Relaxed structures: MnFe3CoNi

Films of MnFe3CoNi with (110) faces were cut to different thicknesses. Each has the bulk's composition, and bare surfaces. The in-plane lattice was held at the bulk's, and all atoms relaxed.

MnFe3CoNi (P4mm), spin-polarized, relaxed in PBEsol (doubtful):
{"group": "P4mm", "cell": {"a": 2.449, "c": 10.507}, "sites": [["Co", "1b", 0.5, 0.5, 0.1701], ["Fe", "1a", 0, 0, 0.0019], ["Fe", "1a", 0, 0, 0.3339], ["Fe", "1a", 0, 0, 0.6635], ["Mn", "1b", 0.5, 0.5, 0.4986], ["Ni", "1b", 0.5, 0.5, 0.8319]]}

The (110) surface of MnFe3CoNi (P4mm), 3.5 Å film, spin-polarized, relaxed in PBEsol:
12
Lattice="10.5078 0 0 0 3.4638 0 0 0 14.73" pbc="T T F"
Mn 5.299 0 6.419
Co 8.9 0 6.449
Fe 10.444 1.732 6.368
Ni 1.551 0 6.535
Fe 7.266 1.732 6.508
Fe 3.317 1.732 6.56
Fe 3.317 0 8.17
Fe 7.266 0 8.222
Ni 1.551 1.732 8.195
Mn 5.299 1.732 8.311
Co 8.9 1.732 8.281
Fe 10.444 0 8.362

The (110) surface of MnFe3CoNi (P4mm), 5.2 Å film, spin-polarized, relaxed in PBEsol (doubtful):
18
Lattice="10.5078 0 0 0 3.4638 0 0 0 16.4601" pbc="T T F"
Co 8.79 0 6.412
Fe 7.222 1.732 6.447
Fe 10.454 1.732 6.4
Ni 1.677 0 6.538
Mn 5.293 0 6.462
Fe 3.345 1.732 6.502
Fe 3.419 0 8.23
Fe 7.144 0 8.23
Fe 10.452 0 8.23
Ni 1.662 1.732 8.23
Mn 5.291 1.732 8.23
Co 8.802 1.732 8.23
Ni 1.677 0 9.922
Mn 5.293 0 9.998
Co 8.79 0 10.048
Fe 3.345 1.732 9.958
Fe 7.222 1.732 10.013
Fe 10.454 1.732 10.06

The (110) surface of MnFe3CoNi (P4mm), 6.9 Å film, spin-polarized, relaxed in PBEsol (doubtful):
24
Lattice="10.5078 0 0 0 3.4638 0 0 0 18.1901" pbc="T T F"
Mn 5.287 0 6.387
Fe 10.465 1.732 6.432
Co 8.763 0 6.489
Fe 3.361 1.732 6.476
Fe 7.198 1.732 6.463
Ni 1.712 0 6.555
Mn 5.287 1.732 8.142
Fe 3.508 0 8.217
Fe 10.485 0 8.214
Ni 1.736 1.732 8.243
Fe 7.012 0 8.265
Co 8.742 1.732 8.252
Ni 1.736 0 9.947
Co 8.742 0 9.938
Fe 7.012 1.732 9.925
Mn 5.287 0 10.048
Fe 3.508 1.732 9.974
Fe 10.485 1.732 9.976
Ni 1.712 1.732 11.635
Fe 3.361 0 11.714
Fe 7.198 0 11.727
Co 8.763 1.732 11.701
Fe 10.465 0 11.758
Mn 5.287 1.732 11.803
